Relaxed structures: CoFCl

In CoFCl, every Cl atom was replaced by Br or I. Each began in the structure of CoFCl, and the atoms and the lattice relaxed within its symmetry.

CoFCl (P21/m), spin-polarized, relaxed in r2SCAN+rVV10 (our DFT code):
{"group": "P2_1/m", "cell": {"a": 5.563, "b": 3.35, "c": 5.718, "beta": 106.96}, "sites": [["Cl", "2e", 0.3396, 0.25, 0.2337], ["Co", "2e", 0.2435, 0.75, 0.4968], ["F", "2e", 0.1354, 0.25, 0.6551]]}

CoFCl (P21/m), spin-polarized, relaxed in BEEF-vdW (VASP):
{"group": "P2_1/m", "cell": {"a": 5.681, "b": 3.421, "c": 6.012, "beta": 109.48}, "sites": [["Cl", "2e", 0.3306, 0.25, 0.2429], ["Co", "2e", 0.2435, 0.75, 0.4945], ["F", "2e", 0.1424, 0.25, 0.6541]]}

CoFCl (P21/m), spin-polarized, relaxed in LDA (SIESTA) (doubtful: it relaxed to a cell whose proportions differ from the given one's by over 8%):
{"group": "P2_1/m", "cell": {"a": 4.886, "b": 3.223, "c": 5.542, "beta": 105.18}, "sites": [["Cl", "2e", 0.3191, 0.25, 0.2019], ["Co", "2e", 0.278, 0.75, 0.488], ["F", "2e", 0.1441, 0.25, 0.6604]]}

CoFBr (P21/m), spin-polarized, relaxed in r2SCAN+rVV10 (our DFT code):
{"group": "P2_1/m", "cell": {"a": 5.612, "b": 3.477, "c": 6.018, "beta": 109.05}, "sites": [["Br", "2e", 0.3216, 0.25, 0.2161], ["Co", "2e", 0.2391, 0.75, 0.4947], ["F", "2e", 0.1411, 0.25, 0.6411]]}

CoFBr (P21/m), spin-polarized, relaxed in rVV10 (our DFT code):
{"group": "P2_1/m", "cell": {"a": 5.282, "b": 3.497, "c": 6.075, "beta": 106.91}, "sites": [["Br", "2e", 0.3165, 0.25, 0.2], ["Co", "2e", 0.2633, 0.75, 0.4916], ["F", "2e", 0.1405, 0.25, 0.6445]]}

CoFI (P21/m), spin-polarized, relaxed in rVV10 (our DFT code):
{"group": "P2_1/m", "cell": {"a": 5.392, "b": 3.684, "c": 6.499, "beta": 106.49}, "sites": [["Co", "2e", 0.2559, 0.75, 0.4902], ["F", "2e", 0.136, 0.25, 0.6282], ["I", "2e", 0.3143, 0.25, 0.1939]]}

CoFI (P21/m), spin-polarized, relaxed in BEEF-vdW (VASP):
{"group": "P2_1/m", "cell": {"a": 5.707, "b": 3.881, "c": 6.849, "beta": 108.21}, "sites": [["Co", "2e", 0.2261, 0.75, 0.4638], ["F", "2e", 0.1351, 0.25, 0.6163], ["I", "2e", 0.3356, 0.25, 0.2236]]}

CoFBr (P21/m), held on the lattice of CoFCl, spin-polarized, relaxed in r2SCAN+rVV10 (our DFT code):
{"group": "P2_1/m", "cell": {"a": 5.563, "b": 3.35, "c": 5.706, "beta": 106.33}, "sites": [["Br", "2e", 0.3298, 0.25, 0.203], ["Co", "2e", 0.2444, 0.75, 0.5004], ["F", "2e", 0.1337, 0.25, 0.6521]]}

CoFBr (P21/m), held on the lattice of CoFCl, spin-polarized, relaxed in rVV10 (our DFT code):
{"group": "P2_1/m", "cell": {"a": 5.539, "b": 3.401, "c": 5.762, "beta": 108.28}, "sites": [["Br", "2e", 0.3178, 0.25, 0.1925], ["Co", "2e", 0.2554, 0.75, 0.4981], ["F", "2e", 0.1397, 0.25, 0.6517]]}
